Relaxed structures: Ge3SO6

Hydrostatic pressure was applied to Ge3SO6. The atoms and the lattice relaxed at each pressure.

Ge3SO6 (Cmcm), at 1 GPa, relaxed in rev-vdW-DF2 (VASP):
{"group": "Cmcm", "cell": {"a": 9.767, "b": 10.824, "c": 5.48}, "sites": [["Ge", "4c", 0, 0.1052, 0.25], ["Ge", "8g", 0.247, 0.0925, 0.75], ["O", "8e", 0.1398, 0, 0], ["O", "8f", 0, 0.29, 0.5269], ["O", "8g", 0.1263, 0.4445, 0.75], ["S", "4c", 0, 0.3647, 0.75]]}

Ge3SO6 (Cmcm), at 2 GPa, relaxed in rev-vdW-DF2 (VASP):
{"group": "Cmcm", "cell": {"a": 9.763, "b": 10.615, "c": 5.466}, "sites": [["Ge", "4c", 0, 0.1068, 0.25], ["Ge", "8g", 0.245, 0.0959, 0.75], ["O", "8e", 0.1401, 0, 0], ["O", "8f", 0, 0.2905, 0.5266], ["O", "8g", 0.1262, 0.4477, 0.75], ["S", "4c", 0, 0.3669, 0.75]]}

Ge3SO6 (Cmcm), at 4 GPa, relaxed in rev-vdW-DF2 (VASP):
{"group": "Cmcm", "cell": {"a": 9.753, "b": 10.254, "c": 5.448}, "sites": [["Ge", "4c", 0, 0.1093, 0.25], ["Ge", "8g", 0.2419, 0.1021, 0.75], ["O", "8e", 0.1409, 0, 0], ["O", "8f", 0, 0.2916, 0.5263], ["O", "8g", 0.1259, 0.4537, 0.75], ["S", "4c", 0, 0.371, 0.75]]}
